Relaxed structures: InAl2GaAs3Sb

The Al and Ga atoms of InAl2GaAs3Sb were arranged in different patterns on the sites that they share. All patterns used one cell of 16 atoms with 6 of these sites, and the atoms and the lattice relaxed.

InAl2GaAs3Sb (Cm), Cm order with 54% unlike pairs, relaxed in r2SCAN:
{"group": "Cm", "cell": {"a": 13.873, "b": 4.169, "c": 7.224, "beta": 99.95}, "sites": [["Al", "2a", 0.0113, 0, 0.0041], ["Al", "2a", 0.2458, 0, 0.7378], ["As", "2a", 0.0659, 0.5, 0.1798], ["As", "2a", 0.0666, 0, 0.6993], ["As", "2a", 0.3019, 0, 0.4334], ["Ga", "2a", 0.2458, 0.5, 0.2567], ["In", "2a", 0.4959, 0, 0.4994], ["Sb", "2a", 0.3166, 0.5, 0.9394]]}

InAl2GaAs3Sb (started in Cm), Cm order with 54% unlike pairs, relaxed in PBEsol (doubtful: it relaxed to a cell whose proportions differ from the given one's by over 8%):
16
Lattice="-6.9193 2.0807 -0.0057 1.2518 4.1601 -7.0974 1.2524 -4.1606 -7.0976" pbc="T T T"
Al -1.228 0 -12.336
As 1.208 -0.001 -12.057
In -4.984 0 -10.648
As -2.387 0 -10.173
Ga -1.829 2.08 -8.924
As 0.566 -2.08 -8.379
As 0.565 2.08 -8.379
Al 1.102 0 -7.129
Al 1.101 4.16 -7.128
Sb -3.204 -2.08 -6.673
Sb -3.204 2.08 -6.673
Al -2.48 0 -5.239
As -0.044 0 -4.96
In -6.236 0 -3.551
As -3.639 0 -3.075
Ga -3.081 2.08 -1.826

InAl2GaAs3Sb (P1), P1 order with 58% unlike pairs, relaxed in r2SCAN:
16
Lattice="-6.9284 2.0848 -0.0045 1.2552 4.1701 -7.1221 1.2549 -4.1702 -7.1222" pbc="T T T"
Al -1.233 -0.004 -12.378
As 1.206 -0.001 -12.103
In -4.995 0 -10.684
As -2.386 -0.003 -10.211
Al -1.824 2.081 -8.974
As 0.567 -2.083 -8.402
As 0.566 2.083 -8.404
Ga 1.121 0 -7.142
Al 1.101 4.168 -7.149
Sb -3.211 -2.084 -6.69
Sb -3.202 2.085 -6.701
Al -2.488 0.004 -5.258
As -0.049 0.001 -4.979
In -6.245 0 -3.562
As -3.634 0.003 -3.086
Ga -3.085 2.089 -1.825

InAl2GaAs3Sb (P1), P1 order with 58% unlike pairs, relaxed in PBEsol (doubtful: it relaxed to a cell whose proportions differ from the given one's by over 8%):
16
Lattice="-6.9111 2.0809 -0.0037 1.2526 4.1616 -7.105 1.2527 -4.1619 -7.1051" pbc="T T T"
Al -1.231 -0.004 -12.347
As 1.207 -0.001 -12.07
In -4.981 -0.001 -10.658
As -2.384 -0.006 -10.182
Al -1.82 2.077 -8.953
As 0.569 -2.076 -8.385
As 0.569 2.075 -8.387
Ga 1.12 -0.001 -7.126
Al 1.099 4.159 -7.135
Sb -3.202 -2.08 -6.673
Sb -3.194 2.081 -6.687
Al -2.483 0.005 -5.245
As -0.045 0 -4.965
In -6.227 0 -3.553
As -3.627 0.007 -3.074
Ga -3.078 2.085 -1.818

InAl2GaAs3Sb (P1), P1 order with 54% unlike pairs, relaxed in r2SCAN:
16
Lattice="-6.9333 2.0839 -0.0044 1.2565 4.1693 -7.113 1.2559 -4.1682 -7.1125" pbc="T T T"
Ga -1.244 -0.006 -12.383
As 1.2 -0.002 -12.089
In -4.995 0.004 -10.668
As -2.383 -0.001 -10.202
Al -1.817 2.084 -8.961
As 0.57 -2.083 -8.387
As 0.571 2.083 -8.392
Al 1.107 0.003 -7.135
Al 1.102 4.166 -7.14
Sb -3.21 -2.076 -6.675
Sb -3.205 2.077 -6.691
Al -2.481 0.008 -5.237
As -0.045 0.002 -4.969
In -6.251 -0.005 -3.561
As -3.642 0.002 -3.077
Ga -3.085 2.088 -1.824

InAl2GaAs3Sb (P1), P1 order with 54% unlike pairs, relaxed in PBEsol (doubtful: it relaxed to a cell whose proportions differ from the given one's by over 8%):
16
Lattice="-6.9162 2.0803 -0.0034 1.2542 4.1612 -7.0952 1.254 -4.1607 -7.095" pbc="T T T"
Ga -1.242 -0.006 -12.352
As 1.197 -0.003 -12.056
In -4.979 0.005 -10.641
As -2.379 -0.004 -10.176
Al -1.813 2.079 -8.94
As 0.571 -2.079 -8.371
As 0.576 2.079 -8.377
Al 1.107 0.002 -7.119
Al 1.102 4.158 -7.124
Sb -3.2 -2.072 -6.656
Sb -3.195 2.073 -6.675
Al -2.475 0.008 -5.221
As -0.041 0.002 -4.952
In -6.233 -0.006 -3.554
As -3.637 0.005 -3.064
Ga -3.079 2.085 -1.817

InAl2GaAs3Sb (Cm), Cm order with 46% unlike pairs, relaxed in r2SCAN:
{"group": "Cm", "cell": {"a": 13.843, "b": 4.171, "c": 7.238, "beta": 99.99}, "sites": [["Al", "2a", 0.2531, 0.5, 0.2622], ["Al", "2a", 0.2541, 0, 0.741], ["As", "2a", 0.1985, 0.5, 0.5673], ["As", "2a", 0.433, 0.5, 0.301], ["As", "2a", 0.4339, 0, 0.8203], ["Ga", "2a", 0.4899, 0.5, 0.9974], ["In", "2a", 0.0037, 0.5, 0.5007], ["Sb", "2a", 0.1836, 0, 0.0602]]}

InAl2GaAs3Sb (started in Cm), Cm order with 46% unlike pairs, relaxed in PBEsol (doubtful: it relaxed to a cell whose proportions differ from the given one's by over 8%):
16
Lattice="-6.9038 2.082 -0.0007 1.2541 4.1627 -7.1117 1.2547 -4.1631 -7.1118" pbc="T T T"
Al -1.23 0 -12.359
As 1.21 0 -12.082
In -4.972 0 -10.664
As -2.37 0 -10.188
Al -1.817 2.082 -8.953
As 0.573 -2.082 -8.391
As 0.573 2.081 -8.391
Ga 1.119 0 -7.133
Ga 1.118 4.163 -7.133
Sb -3.19 -2.081 -6.685
Sb -3.191 2.082 -6.685
Al -2.484 0 -5.247
As -0.044 0 -4.97
In -6.227 0 -3.552
As -3.625 0 -3.076
Al -3.072 2.082 -1.841
